Relaxed structures: Sc2Ni6Si

The outermost plane of Ni on both faces of a (100) film of Sc2Ni6Si was replaced by Co or Pt. The film has 18 atoms in its cell. They relaxed, at the in-plane lattice that an earlier step gave it.

A (100) film of Sc2Ni6Si, about 8 Å thick (on the ordered crystal's own axes), relaxed in PBEsol:
18
Lattice="5.4967 0 0 0 5.0184 0 0 0 19.5803" pbc="T T F"
Sc 5.324 0 6.53
Ni 2.505 1.167 6.714
Ni 2.505 3.851 6.714
Ni 4.408 2.509 6.83
Si 0.954 2.509 7.64
Ni 4.928 1.197 8.79
Ni 2.913 2.509 8.768
Ni 4.928 3.821 8.79
Sc 2.055 0 8.931
Sc 0.857 2.509 10.649
Ni 5.495 0 10.812
Ni 3.48 1.312 10.79
Ni 3.48 3.706 10.79
Si 1.957 0 11.94
Ni 4 0 12.75
Ni 0.406 1.342 12.866
Ni 0.406 3.676 12.866
Sc 3.084 2.509 13.051

A (100) film of Sc2Ni6Si, about 8 Å thick (on the ordered crystal's own axes), with Co for the outermost Ni, spin-polarized, relaxed in PBEsol:
18
Lattice="5.4967 0 0 0 5.0184 0 0 0 19.5214" pbc="T T F"
Sc 5.394 0 6.471
Co 2.607 1.125 6.698
Co 2.607 3.893 6.698
Co 4.389 2.509 6.831
Si 0.996 2.509 7.575
Ni 4.934 1.195 8.748
Ni 2.94 2.509 8.732
Ni 4.934 3.824 8.748
Sc 2.058 0 8.931
Sc 0.853 2.509 10.59
Ni 5.468 0 10.789
Ni 3.474 1.314 10.773
Ni 3.474 3.704 10.773
Si 1.915 0 11.947
Co 4.019 0 12.691
Co 0.304 1.384 12.823
Co 0.304 3.634 12.823
Sc 3.014 2.509 13.051

A (100) film of Sc2Ni6Si, about 8 Å thick (on the ordered crystal's own axes), with Pt for the outermost Ni, relaxed in PBEsol:
18
Lattice="5.4967 0 0 0 5.0184 0 0 0 19.5214" pbc="T T F"
Pt 1.806 1.232 5.82
Pt 1.806 3.787 5.82
Sc 4.866 0 6.443
Pt 3.687 2.509 7.221
Si 0.541 2.509 7.328
Sc 2.319 0 8.232
Ni 5.113 1.194 8.94
Ni 5.113 3.824 8.94
Ni 1.83 2.509 9.161
Ni 1.082 0 10.36
Ni 3.295 1.315 10.581
Ni 3.295 3.703 10.581
Sc 0.592 2.509 11.29
Si 2.371 0 12.194
Pt 4.721 0 12.301
Sc 3.542 2.509 13.078
Pt 1.105 1.278 13.701
Pt 1.105 3.741 13.701
